Relaxed structures: GeSi3

Hydrostatic pressure was applied to GeSi3. The atoms and the lattice relaxed at each pressure.

GeSi3 (P3m1), relaxed in PBEsol (GPAW):
{"group": "P3m1", "cell": {"a": 3.871, "c": 19.188}, "sites": [["Ge", "1b", "1/3", "2/3", 0.1456], ["Ge", "1b", "1/3", "2/3", 0.3556], ["Ge", "1c", "2/3", "1/3", 0.8533], ["Si", "1b", "1/3", "2/3", 0.0194], ["Si", "1b", "1/3", "2/3", 0.4816], ["Si", "1b", "1/3", "2/3", 0.6864], ["Si", "1b", "1/3", "2/3", 0.8097], ["Si", "1c", "2/3", "1/3", 0.1891], ["Si", "1c", "2/3", "1/3", 0.3121], ["Si", "1c", "2/3", "1/3", 0.522], ["Si", "1c", "2/3", "1/3", 0.6457], ["Si", "1c", "2/3", "1/3", 0.9794]]}

GeSi3 (P3m1), at 2 GPa, relaxed in PBEsol (GPAW):
{"group": "P3m1", "cell": {"a": 3.843, "c": 19.055}, "sites": [["Ge", "1b", "1/3", "2/3", 0.1455], ["Ge", "1b", "1/3", "2/3", 0.3557], ["Ge", "1c", "2/3", "1/3", 0.8534], ["Si", "1b", "1/3", "2/3", 0.0194], ["Si", "1b", "1/3", "2/3", 0.4816], ["Si", "1b", "1/3", "2/3", 0.6864], ["Si", "1b", "1/3", "2/3", 0.8097], ["Si", "1c", "2/3", "1/3", 0.1891], ["Si", "1c", "2/3", "1/3", 0.3121], ["Si", "1c", "2/3", "1/3", 0.522], ["Si", "1c", "2/3", "1/3", 0.6456], ["Si", "1c", "2/3", "1/3", 0.9794]]}

GeSi3 (P3m1), at 4 GPa, relaxed in PBEsol (GPAW):
{"group": "P3m1", "cell": {"a": 3.817, "c": 18.934}, "sites": [["Ge", "1b", "1/3", "2/3", 0.1454], ["Ge", "1b", "1/3", "2/3", 0.3558], ["Ge", "1c", "2/3", "1/3", 0.8535], ["Si", "1b", "1/3", "2/3", 0.0194], ["Si", "1b", "1/3", "2/3", 0.4816], ["Si", "1b", "1/3", "2/3", 0.6864], ["Si", "1b", "1/3", "2/3", 0.8097], ["Si", "1c", "2/3", "1/3", 0.1891], ["Si", "1c", "2/3", "1/3", 0.3121], ["Si", "1c", "2/3", "1/3", 0.522], ["Si", "1c", "2/3", "1/3", 0.6456], ["Si", "1c", "2/3", "1/3", 0.9794]]}

GeSi3 (P3m1), at 8 GPa, relaxed in PBEsol (GPAW):
{"group": "P3m1", "cell": {"a": 3.771, "c": 18.722}, "sites": [["Ge", "1b", "1/3", "2/3", 0.1452], ["Ge", "1b", "1/3", "2/3", 0.3559], ["Ge", "1c", "2/3", "1/3", 0.8536], ["Si", "1b", "1/3", "2/3", 0.0194], ["Si", "1b", "1/3", "2/3", 0.4816], ["Si", "1b", "1/3", "2/3", 0.6864], ["Si", "1b", "1/3", "2/3", 0.8097], ["Si", "1c", "2/3", "1/3", 0.1891], ["Si", "1c", "2/3", "1/3", 0.312], ["Si", "1c", "2/3", "1/3", 0.5221], ["Si", "1c", "2/3", "1/3", 0.6456], ["Si", "1c", "2/3", "1/3", 0.9794]]}
